Relaxed structures: Hf4Co2Cu

A uniaxial stress strained Hf4Co2Cu along [0001]. Positive strain is tensile. Indices refer to the conventional cell of the ordered crystal (R-3m). The atoms and the rest of the lattice relaxed, so that the only stress is the imposed one.

Hf4Co2Cu (R-3m), relaxed in PBEsol (GPAW):
{"group": "R-3m", "cell": {"a": 4.424, "c": 21.127}, "sites": [["Co", "6c", 0, 0, 0.252], ["Cu", "3a", 0, 0, 0], ["Hf", "6c", 0, 0, 0.1295], ["Hf", "6c", 0, 0, 0.3804]]}

Hf4Co2Cu (R-3m), -2.4% uniaxial strain along [0001], relaxed in r2SCAN (VASP):
{"group": "R-3m", "cell": {"a": 4.469, "c": 20.773}, "sites": [["Co", "6c", 0, 0, 0.2523], ["Cu", "3a", 0, 0, 0], ["Hf", "6c", 0, 0, 0.1299], ["Hf", "6c", 0, 0, 0.3806]]}

Hf4Co2Cu (R-3m), -2.4% uniaxial strain along [0001], relaxed in PBEsol (GPAW):
{"group": "R-3m", "cell": {"a": 4.461, "c": 20.622}, "sites": [["Co", "6c", 0, 0, 0.2532], ["Cu", "3a", 0, 0, 0], ["Hf", "6c", 0, 0, 0.1302], ["Hf", "6c", 0, 0, 0.3811]]}

Hf4Co2Cu (R-3m), -1.2% uniaxial strain along [0001], relaxed in r2SCAN (VASP):
{"group": "R-3m", "cell": {"a": 4.45, "c": 21.029}, "sites": [["Co", "6c", 0, 0, 0.2518], ["Cu", "3a", 0, 0, 0], ["Hf", "6c", 0, 0, 0.1296], ["Hf", "6c", 0, 0, 0.3804]]}

Hf4Co2Cu (R-3m), -1.2% uniaxial strain along [0001], relaxed in PBEsol (GPAW):
{"group": "R-3m", "cell": {"a": 4.442, "c": 20.876}, "sites": [["Co", "6c", 0, 0, 0.2526], ["Cu", "3a", 0, 0, 0], ["Hf", "6c", 0, 0, 0.1299], ["Hf", "6c", 0, 0, 0.3807]]}

Hf4Co2Cu (R-3m), +1.2% uniaxial strain along [0001], relaxed in r2SCAN (VASP):
{"group": "R-3m", "cell": {"a": 4.413, "c": 21.539}, "sites": [["Co", "6c", 0, 0, 0.2508], ["Cu", "3a", 0, 0, 0], ["Hf", "6c", 0, 0, 0.129], ["Hf", "6c", 0, 0, 0.38]]}

Hf4Co2Cu (R-3m), +1.2% uniaxial strain along [0001], relaxed in PBEsol (GPAW):
{"group": "R-3m", "cell": {"a": 4.405, "c": 21.383}, "sites": [["Co", "6c", 0, 0, 0.2514], ["Cu", "3a", 0, 0, 0], ["Hf", "6c", 0, 0, 0.1292], ["Hf", "6c", 0, 0, 0.3802]]}

Hf4Co2Cu (R-3m), +2.4% uniaxial strain along [0001], relaxed in r2SCAN (VASP):
{"group": "R-3m", "cell": {"a": 4.394, "c": 21.795}, "sites": [["Co", "6c", 0, 0, 0.2502], ["Cu", "3a", 0, 0, 0], ["Hf", "6c", 0, 0, 0.1287], ["Hf", "6c", 0, 0, 0.3799]]}

Hf4Co2Cu (R-3m), +2.4% uniaxial strain along [0001], relaxed in PBEsol (GPAW):
{"group": "R-3m", "cell": {"a": 4.385, "c": 21.636}, "sites": [["Co", "6c", 0, 0, 0.2507], ["Cu", "3a", 0, 0, 0], ["Hf", "6c", 0, 0, 0.1288], ["Hf", "6c", 0, 0, 0.38]]}

Hf4Co2Cu (R-3m), +2.4% uniaxial strain along [0001], other dimensions held, relaxed in r2SCAN (VASP):
{"group": "R-3m", "cell": {"a": 4.431, "c": 21.795}, "sites": [["Co", "6c", 0, 0, 0.2503], ["Cu", "3a", 0, 0, 0], ["Hf", "6c", 0, 0, 0.1287], ["Hf", "6c", 0, 0, 0.3798]]}

Hf4Co2Cu (R-3m), +2.4% uniaxial strain along [0001], other dimensions held, relaxed in PBEsol (GPAW):
{"group": "R-3m", "cell": {"a": 4.424, "c": 21.636}, "sites": [["Co", "6c", 0, 0, 0.2507], ["Cu", "3a", 0, 0, 0], ["Hf", "6c", 0, 0, 0.1288], ["Hf", "6c", 0, 0, 0.3798]]}
